Relaxed structures: CsRbAu2

In CsRbAu2, every Rb atom was replaced by Na or K. Each began in the structure of CsRbAu2, and the atoms and the lattice relaxed within its symmetry.

CsKAu2 (P4/mmm), held on the lattice of CsRbAu2, relaxed in PBE (VASP):
{"group": "P4/mmm", "cell": {"a": 4.289, "c": 8.561}, "sites": [["Au", "2h", 0.5, 0.5, 0.219], ["Cs", "1b", 0, 0, 0.5], ["K", "1a", 0, 0, 0]]}
